Computed properties of La3Au3Al4Ga2 (Cm)

This crystal was modelled from LaAuGa2 (R-3m) by replacing 66.7% of the Ga by Al in an ordered pattern.

Structure relaxed by r2SCAN in the program VASP. Relaxed separately: PBEsol (Quantum ESPRESSO) and the machine-learned potential PET-OMat-S.

Computing times, on virtual CPUs of a shared Intel Xeon server
Method | k-points | One run
r2SCAN (VASP) | 6×6×6 | not given
PBEsol (Quantum ESPRESSO) | 6×6×6 | 9.2 min on 16 CPUs
PET-OMat-S | n/a | under 1 s on 1 CPU
One run is the wall time to compute the 12-atom cell from scratch, at fixed geometry with those k-points, plus any analysis of its bands, orbitals and charges, which differs between methods.

The density of states is a broadened average over interpolated bands, and can be 20% or more from the value at the Fermi level itself.

data_La3Au3Al4Ga2
_symmetry_space_group_name_H-M 'Cm'
_symmetry_Int_Tables_number 8
_cell_length_a 7.505
_cell_length_b 13.008
_cell_length_c 6.077
_cell_angle_alpha 90
_cell_angle_beta 114.34
_cell_angle_gamma 90
loop_
_atom_site_label
_atom_site_fract_x
_atom_site_fract_y
_atom_site_fract_z
Al1 0.3737 0.1677 0.6236
Al2 0.8764 0 0.6249
Ga1 0.4517 0.3333 0.3539
Al3 0.4587 0 0.3779
La1 0.1657 0.168 0.0006
La2 0.6708 0 0.0054
Au1 0.1688 0.3347 0.5102
Au2 0.1742 0 0.5152

Method | Formation energy (eV/atom) | Volume per atom (Å³) | Bulk modulus (GPa) | Density of states within 0.4 eV of E_F (states/eV per atom)
r2SCAN | −0.692 | 22.52 | n/a | 0.48
PBEsol | −0.625 | 21.78 | n/a | 0.52
PET-OMat-S | −0.634 | 22.58 | 69 | n/a

It has no band gap in r2SCAN. r2SCAN in the program GPAW has no result, as it didn't converge within the allowed steps.

At 0 K, PET-OMat-S finds no imaginary vibration in a supercell of 24 atoms.